Crystal record: Y2Pt4AgAl3 (P-4m2)

The starting structure is a calculated one from the Alexandria database (agm004515761).

Method
The geometry is from r2SCAN (VASP, 450 eV cutoff) under symmetry constraints. Values from PBEsol (VASP) and the machine-learned potential MACE-MPA-0 follow a separate relaxation.

Computing times, on virtual CPUs of a shared Intel Xeon server
Method | k-points | One run
r2SCAN (VASP) | 9×9×3 | not given
r2SCAN (GPAW) | 9×9×3 | 1.8 min on 8 CPUs
PBEsol (VASP) | 9×9×3 | not given
SCAN+rVV10 (VASP) | 9×9×3 | not given
MACE-MPA-0 | n/a | under 1 s on 1 CPU
One run is the wall time to compute the 10-atom cell from scratch, at fixed geometry with those k-points, plus any analysis of its bands, orbitals and charges, which differs between methods.

The density of states is a broadened average over interpolated bands, and can be 20% or more from the value at the Fermi level itself. The k-mesh alone can make changes of about 3% in the density of states, so its trend here is hardly resolved.

Structure
{"space_group": "P-4m2 (No. 115)", "abc_angstrom": [4.065, 4.065, 11.225], "angles": [90, 90, 90], "sites": [["Al", "1d", 0, 0, 0.5], ["Al", "2g", 0.5, 0, 0.1263], ["Y", "2g", 0, 0.5, 0.2529], ["Ag", "1c", 0.5, 0.5, 0.5], ["Pt", "1a", 0, 0, 0], ["Pt", "1b", 0.5, 0.5, 0], ["Pt", "2g", 0.5, 0, 0.3416]]}

Stability
At 0 K, PBEsol finds no imaginary vibration at the zone centre.

Properties
Method | Formation energy (eV/atom) | Bulk modulus (GPa) | Density of states within 0.4 eV of E_F (states/eV per atom) | Shear modulus (GPa)
r2SCAN | −1.056 | n/a | 0.44 | n/a
PBEsol | −0.955 | 137 | 0.45 | 36
MACE-MPA-0 | −0.969 | 108 | n/a | 24